Relaxed structures: InGa2Te2

In InGa2Te2, every Te atom was replaced by S or Se. Each began in the structure of InGa2Te2, and the atoms and the lattice relaxed within its symmetry.

InGa2Te2 (started in R3m), relaxed in SG4 (VASP):
{"group": "Cm", "cell": {"a": 7.102, "b": 4.1, "c": 8.991, "beta": 105.27}, "sites": [["Ga", "2a", 0.0006, 0, 0.0019], ["Ga", "2a", 0.2961, 0.5, 0.3882], ["In", "2a", 0.1965, 0, 0.5896], ["Te", "2a", 0.1036, 0.5, 0.8107], ["Te", "2a", 0.4031, 0, 0.2097]]}

InGa2Te2 (started in R3m), relaxed in r2SCAN (our DFT code):
{"group": "Cm", "cell": {"a": 7.239, "b": 4.177, "c": 9.187, "beta": 105.26}, "sites": [["Ga", "2a", 0.2951, 0.5, 0.385], ["Ga", "2a", 0.4996, 0.5, 0.9984], ["In", "2a", 0.1976, 0, 0.593], ["Te", "2a", 0.1028, 0.5, 0.8083], ["Te", "2a", 0.4049, 0, 0.2153]]}

InGa2Te2 (R3m), relaxed in LDA (CP2K):
{"group": "R3m", "cell": {"a": 4.115, "c": 25.911}, "sites": [["Ga", "3a", 0, 0, 0.0002], ["Ga", "3a", 0, 0, 0.7963], ["In", "3a", 0, 0, 0.1968], ["Te", "3a", 0, 0, 0.404], ["Te", "3a", 0, 0, 0.6027]]}

InGa2S2 (R3m), relaxed in PBEsol (our DFT code):
{"group": "R3m", "cell": {"a": 3.744, "c": 24.778}, "sites": [["Ga", "3a", 0, 0, 0], ["Ga", "3a", 0, 0, 0.2109], ["In", "3a", 0, 0, 0.7965], ["S", "3a", 0, 0, 0.3966], ["S", "3a", 0, 0, 0.596]]}

InGa2S2 (started in R3m), relaxed in SG4 (VASP):
{"group": "Cm", "cell": {"a": 6.432, "b": 3.714, "c": 8.504, "beta": 104.65}, "sites": [["Ga", "2a", 0.0005, 0, 0.0009], ["Ga", "2a", 0.2891, 0.5, 0.3669], ["In", "2a", 0.2032, 0, 0.6095], ["S", "2a", 0.1043, 0.5, 0.8139], ["S", "2a", 0.403, 0, 0.2088]]}

InGa2Se2 (started in R3m), relaxed in SG4 (VASP):
{"group": "Cm", "cell": {"a": 6.707, "b": 3.869, "c": 8.69, "beta": 104.91}, "sites": [["Ga", "2a", 0.2081, 0, 0.6243], ["Ga", "2a", 0.4996, 0.5, 0.9983], ["In", "2a", 0.2991, 0.5, 0.3976], ["Se", "2a", 0.0972, 0.5, 0.7916], ["Se", "2a", 0.3961, 0, 0.1882]]}

InGa2Se2 (started in R3m), relaxed in r2SCAN (our DFT code):
{"group": "Cm", "cell": {"a": 6.813, "b": 3.936, "c": 8.891, "beta": 104.82}, "sites": [["Ga", "2a", 0.0007, 0, 0.0025], ["Ga", "2a", 0.2083, 0, 0.6253], ["In", "2a", 0.2986, 0.5, 0.3954], ["Se", "2a", 0.094, 0.5, 0.782], ["Se", "2a", 0.3984, 0, 0.1948]]}

InGa2Se2 (R3m), relaxed in LDA (CP2K):
{"group": "R3m", "cell": {"a": 3.874, "c": 24.969}, "sites": [["Ga", "3a", 0, 0, 0.0004], ["Ga", "3a", 0, 0, 0.7921], ["In", "3a", 0, 0, 0.2009], ["Se", "3a", 0, 0, 0.4032], ["Se", "3a", 0, 0, 0.6035]]}

InGa2Se2 (Cm), held on the lattice of InGa2Te2, relaxed in PBEsol (our DFT code) (doubtful):
{"group": "Cm", "cell": {"a": 7.155, "b": 4.126, "c": 9.042, "beta": 105.38}, "sites": [["Ga", "2a", 0.0001, 0, 0.9994], ["Ga", "2a", 0.2894, 0.5, 0.3692], ["In", "2a", 0.2049, 0, 0.6138], ["Se", "2a", 0.1001, 0.5, 0.7996], ["Se", "2a", 0.4056, 0, 0.218]]}

InGa2Se2 (Cm), held on the lattice of InGa2Te2, relaxed in SG4 (VASP):
{"group": "Cm", "cell": {"a": 7.104, "b": 4.098, "c": 8.99, "beta": 105.29}, "sites": [["Ga", "2a", 0.2102, 0, 0.63], ["Ga", "2a", 0.5, 0.5, 0.0002], ["In", "2a", 0.2958, 0.5, 0.3882], ["Se", "2a", 0.0946, 0.5, 0.783], ["Se", "2a", 0.3994, 0, 0.1985]]}
